Computed properties of SrPbZnSb2 (Cmc21)

SrPbZnSb2 was derived from BaSnZnSb2 (Cmc21) by replacing Ba by Sr, then replacing Sn by Pb.

How was it computed?
r2SCAN: meta-GGA DFT (VASP), gave the structure
PBEsol: plane-wave DFT (GPAW), relaxed for itself
PET-MAD-S 1.6: machine-learned potential, relaxed for itself
LDA: plane-wave DFT (VASP), at the r2SCAN geometry

Computing times, on virtual CPUs of a shared AMD EPYC server
Method | k-points | One run
r2SCAN (VASP) | 7×7×4 | not given
PBEsol (GPAW) | 7×7×4 | 7 min on 8 CPUs
LDA (VASP) | 7×7×4 | not given
TPSS (VASP) | 7×7×4 | not given
HSE06 (VASP) | 8×8×6 | not given
PET-MAD-S 1.6 | n/a | under 1 s on 1 CPU
One run is the wall time to compute the 10-atom cell from scratch, at fixed geometry with those k-points, plus any analysis of its bands, orbitals and charges, which differs between methods. HSE06 (VASP) takes its exact exchange from every second k-point along each axis.

Optical values are for the mean permittivity over polarisations, from direct transitions, broadened by 0.1 eV or more, and lack excitons, local fields and phonons. They have a k-mesh of their own (10×10×6), which can leave them a few per cent off. In tests on known crystals, the index and extinction at 193 nm were typically 0.1 off, and at times 0.6. The density of states is a broadened average over interpolated bands, and can be 20% or more from the value at the Fermi level itself.

Where are the atoms?
Orthorhombic, Cmc21 (No. 36), with a = 4.759 Å, b = 17.500 Å, c = 7.404 Å
Zn 4a (0, 0.5978, 0.121)
Pb 4a (0, 0.0252, 0.789)
Sb 4a (0, 0.1704, 0.020), 4a (0, 0.5574, 0.487)
Sr 4a (0, 0.1948, 0.490)

What does the calculation predict?
Formation energy (eV/atom): r2SCAN gives −0.519, PBEsol gives −0.407, PET-MAD-S 1.6 gives −0.528
Volume per atom (Å³): r2SCAN gives 30.83, PBEsol gives 29.31, PET-MAD-S 1.6 gives 30.57
Reflectance at 589 nm (%): r2SCAN gives 51.1, PBEsol gives 57.0, LDA gives 56.4
Refractive index at 589 nm: r2SCAN gives 4.34, PBEsol gives 4.58, LDA gives 4.34
Extinction coefficient at 193 nm: r2SCAN gives 2.00, PBEsol gives 1.98, LDA gives 1.88
Bulk modulus (GPa): PET-MAD-S 1.6 gives 35
Density of states at E_F (states/eV per atom): r2SCAN gives 0.05, PBEsol gives 0.09, LDA gives 0.08

It has no band gap in r2SCAN. It has none in HSE06 either.

What is known of its stability?
At 0 K, PET-MAD-S 1.6 finds no imaginary vibration in a supercell of 20 atoms.